Relaxed structures: Hf2ZrTiO8

In Hf2ZrTiO8, every Ti atom was replaced by Ge, Nb or Ta. Each began in the structure of Hf2ZrTiO8, and the atoms and the lattice relaxed within its symmetry.

Hf2ZrTaO8 (Pmm2), relaxed in PBE (VASP):
{"group": "Pmm2", "cell": {"a": 3.593, "b": 3.597, "c": 10.377}, "sites": [["Hf", "1a", 0, 0, 0.4984], ["Hf", "1d", 0.5, 0.5, 0.7493], ["O", "1b", 0, 0.5, 0.1034], ["O", "1b", 0, 0.5, 0.3454], ["O", "1b", 0, 0.5, 0.5963], ["O", "1b", 0, 0.5, 0.8475], ["O", "1c", 0.5, 0, 0.1568], ["O", "1c", 0.5, 0, 0.3988], ["O", "1c", 0.5, 0, 0.6506], ["O", "1c", 0.5, 0, 0.9015], ["Ta", "1d", 0.5, 0.5, 0.2504], ["Zr", "1a", 0, 0, 0.0017]]}
